Orthorhombic BaSrHgBi2 from first principles

This crystal was modelled from BaCaZnBi2 (Cmc21) by replacing Ca by Sr, then replacing Zn by Hg.

How was it computed?
The geometry is from r2SCAN (VASP, 520 eV cutoff) under symmetry constraints. Values from PBEsol (VASP) and the machine-learned potential PET-OMat-S+D3(BJ) follow a separate relaxation.

Computing times, on virtual CPUs of a shared Intel Xeon server
Method | k-points | One run
r2SCAN (VASP) | 5×3×5 | 5.8 min on 8 CPUs
PBEsol (VASP) | 5×3×5 | 3.8 min on 2 CPUs
TM (VASP) | 5×3×5 | 6.5 min on 4 CPUs
HSE06 (VASP) | 3×2×3 | 4.9 min on 16 CPUs
PET-OMat-S+D3(BJ) | n/a | under 1 s on 1 CPU
One run is the wall time to compute the 10-atom cell from scratch, at fixed geometry with those k-points, plus any analysis of its bands, orbitals and charges, which differs between methods.

A review of the runs doubts the band gap from r2SCAN (VASP), as a threshold in the analysis may have set a very small gap to zero, or decided whether a gap counts as direct.

What does the calculation predict?
Property | Method and value
Formation energy (eV/atom) | r2SCAN gives −0.891, PBEsol gives −0.770, PET-OMat-S+D3(BJ) gives −0.712
Volume per atom (Å³) | r2SCAN gives 37.25, PBEsol gives 35.56, PET-OMat-S+D3(BJ) gives 35.97
Bulk modulus (GPa) | PET-OMat-S+D3(BJ) gives 29

It has no band gap in r2SCAN.

What is known of its stability?
At 0 K, PET-OMat-S+D3(BJ) finds no imaginary vibration in a supercell of 40 atoms.

Where are the atoms?
{"space_group": "Cmc21 (No. 36)", "abc_angstrom": [4.956, 18.915, 7.947], "angles": [90, 90, 90], "sites": [["Sr", "4a", 0, 0.0183, 0.696], ["Hg", "4a", 0, 0.5924, 0.3552], ["Ba", "4a", 0, 0.2029, 0.0178], ["Bi", "4a", 0, 0.1671, 0.4684], ["Bi", "4a", 0, 0.4333, 0.4727]]}